Relaxed structures: HgPBr

Sheets with different numbers of (001) layers were taken from layered HgPBr, stacked as in the bulk. Indices refer to the conventional cell of the ordered crystal (Cm). On the hexagonal axes of the simpler crystal in which P and Br aren't told apart, (001) is of the type {0001}. Each sheet stands free in vacuum, and its atoms and in-plane lattice relaxed.

A sheet of HgPBr (Cm), 1 layer, unstable to distortion according to a learned potential, relaxed in PBE+D3(BJ) (Quantum ESPRESSO):
3
Lattice="4.42 0 0 -2.21 3.8274 0 0 0 15.5675" pbc="T T F"
Br 2.21 0.425 6.532
P 2.21 0.425 8.812
Hg 2.21 2.977 9.028

A sheet of HgPBr (Cm), 2 layers, relaxed in PBE+D3(BJ) (Quantum ESPRESSO):
6
Lattice="4.3974 0 0 -2.1987 3.807 0 0 0 20.6741" pbc="T T F"
Br 2.199 0.325 6.493
P 2.199 0.327 8.765
Hg 2.199 2.866 9.057
Br 0 1.592 11.638
P 0 1.594 13.955
Hg 2.199 0.326 14.155

A sheet of HgPBr (Cm), 3 layers, relaxed in PBE+D3(BJ) (Quantum ESPRESSO):
9
Lattice="4.3889 0 0 -2.1945 3.8019 0 0 0 25.7807" pbc="T T F"
Br 2.194 0.235 6.471
P 2.194 0.235 8.742
Hg 2.194 2.769 9.04
Br 0 1.5 11.605
P 0 1.501 13.918
Hg 2.194 0.232 14.184
Br 2.194 2.75 16.755
P 2.194 2.751 19.081
Hg 0 1.483 19.278

A sheet of HgPBr (Cm), 5 layers, relaxed in PBE+D3(BJ) (Quantum ESPRESSO):
15
Lattice="4.3809 0 0 -2.1905 3.8064 0 0 0 35.9939" pbc="T T F"
Br 2.19 0.136 6.452
P 2.19 0.136 8.723
Hg 2.19 2.667 9.019
Br 0 1.372 11.584
P 0 1.375 13.892
Hg 2.19 0.098 14.156
Br 2.19 2.582 16.708
P 2.19 2.586 19.022
Hg 0 1.308 19.285
Br 0 3.778 21.835
P 0 3.781 24.155
Hg 2.19 2.504 24.415
Br 0 1.185 26.987
P 0 1.187 29.313
Hg 0 3.72 29.509
